Relaxed structures: Fe4Ga3Ge

In Fe4Ga3Ge, a fraction x of the Ga atoms was replaced by Sn. Every composition used one cell of 16 atoms with 6 of these sites, and the atoms and the lattice relaxed.

Fe4GaSn2Ge (I4mm), relaxed in r2SCAN:
{"group": "I4mm", "cell": {"a": 4.204, "c": 23.879}, "sites": [["Fe", "4b", 0, 0.5, 0.0646], ["Fe", "4b", 0, 0.5, 0.1918], ["Fe", "4b", 0, 0.5, 0.3051], ["Fe", "4b", 0, 0.5, 0.4389], ["Ga", "2a", 0, 0, 0.1268], ["Ga", "2a", 0, 0, 0.5016], ["Ge", "2a", 0, 0, 0.2463], ["Ge", "2a", 0, 0, 0.7482], ["Sn", "2a", 0, 0, 0.0031], ["Sn", "2a", 0, 0, 0.3743], ["Sn", "2a", 0, 0, 0.6257], ["Sn", "2a", 0, 0, 0.873]]}

Fe8GaSn5Ge2 (I4/mmm), relaxed in r2SCAN:
{"group": "I4/mmm", "cell": {"a": 4.247, "c": 24.115}, "sites": [["Fe", "8g", 0, 0.5, 0.0621], ["Fe", "8g", 0, 0.5, 0.1938], ["Ga", "2a", 0, 0, 0], ["Ge", "4e", 0, 0, 0.2494], ["Sn", "2b", 0, 0, 0.5], ["Sn", "4e", 0, 0, 0.1251], ["Sn", "4e", 0, 0, 0.3726]]}

Fe4Sn3Ge (P4/mmm), relaxed in PBEsol:
{"group": "P4/mmm", "cell": {"a": 3.012, "c": 12.282}, "sites": [["Fe", "2g", 0, 0, 0.1292], ["Fe", "2g", 0, 0, 0.3906], ["Ge", "1d", 0.5, 0.5, 0.5], ["Sn", "1c", 0.5, 0.5, 0], ["Sn", "2h", 0.5, 0.5, 0.2575]]}

Fe4Sn3Ge (P4/mmm), relaxed in r2SCAN:
{"group": "P4/mmm", "cell": {"a": 3.031, "c": 12.229}, "sites": [["Fe", "2g", 0, 0, 0.1289], ["Fe", "2g", 0, 0, 0.3892], ["Ge", "1d", 0.5, 0.5, 0.5], ["Sn", "1c", 0.5, 0.5, 0], ["Sn", "2h", 0.5, 0.5, 0.2574]]}
